Crystal record: WV2N (C2/m)

This crystal was modelled from TaV2N (C2/m) by replacing Ta by W.

Method
We optimised the atoms and lattice with plane-wave r2SCAN in our DFT code, keeping the symmetry. For comparison we relaxed it with PBEsol (our DFT code).

Computing times, on virtual CPUs of a shared AMD EPYC server
Method | k-points | One run
r2SCAN (our DFT code) | 9×9×13 | 50 s on 1 CPU
PBEsol (our DFT code) | 9×9×13 | 34 s on 1 CPU
mBEEF (VASP) | 9×9×13 | not given
r2SCAN+SOC (our DFT code) | 9×9×13 | 1.9 min on 1 CPU
HSE06 (our DFT code) | 7×7×11 | 62 s on 2 CPUs
HISS (our DFT code) | 7×7×11 | 71 s on 2 CPUs
PBEsol+DMFT (w2dynamics) | 14×10×10 | not given
One run is the wall time to compute the 4-atom cell from scratch, at fixed geometry with those k-points, plus any analysis of its bands, orbitals and charges, which differs between methods. DMFT's k-points and times are for primitive cells, which can have fewer atoms, and one run covers its bands and all the iterations of its loop.

The plasma energy is the unscreened one, from the bands' slopes on the Fermi surface, which was sampled on a fine grid of its own, and not on the k-mesh. It is not the plasmon's energy, which is shifted by transitions between bands. Among metals that have been measured, Drude fits to optical data mostly come within 10% of such values for simple and noble metals. They are up to about 40% lower for transition metals and their compounds, and lower still for strongly correlated ones. The mean over directions is a root mean square. Spin-orbit coupling can matter with W: in tests on metals with 5d elements, it lowered the plasma energy by 5% typically and 17% at most. The resistivity is only the part that phonons cause in a perfect, ordered crystal, by the Boltzmann equation with harmonic phonons and no thermal expansion. In tests, half of 74 compounds measured 1.1 to 2 times r2SCAN's value, or 1.2 to 2.1 times PBEsol's, in part from their defects. A quarter measured more, carbides often several times as much, and a few about a third less than was computed. Spin-orbit coupling is left out, and can matter with W: in tests with Ta, W, Re, Ir and Pt, leaving it out put the resistivity 4 to 36% low. The mean over directions is the inverse of the mean conductivity, and is near a polycrystal's value.

Properties
Property | Method and value
Formation energy (eV/atom) | r2SCAN gives −0.630, PBEsol gives −0.652
Volume per atom (Å³) | r2SCAN gives 11.77, PBEsol gives 11.59
Resistivity from phonons at 300 K (mean over directions), in μΩ cm | r2SCAN gives 25.6, PBEsol gives 25.3
Drude plasma energy (mean over directions), in eV | r2SCAN gives 5.48, PBEsol gives 5.39

It has no band gap in r2SCAN, and the states at the Fermi level are mainly V d and W d. It has none in HSE06 or HISS either. Dynamical mean-field theory (PBEsol+DMFT in w2dynamics; U = 5.8 eV and J = 0.64 eV on V d; a static U of 6 eV on N p) describes the paramagnet at 600 K. Such results depend on U and J, and some true Mott insulators stay metals. The paramagnet is a Fermi liquid. It has a mass enhancement of 1.2 and no large unscreened d moment.

Stability
At 0 K, r2SCAN finds no imaginary vibration in a supercell of 320 atoms.

Structure
The crystal is monoclinic (C2/m). Its primitive cell in extended XYZ format, in Å:
4
Lattice="3.9664 -2.1478 -0.0328 3.9664 2.1478 -0.0328 -0.347 0 2.7668" pbc="T T T"
N 3.966 0 -0.033
V 2.424 0 1.141
V 5.162 0 1.561
W 0 0 0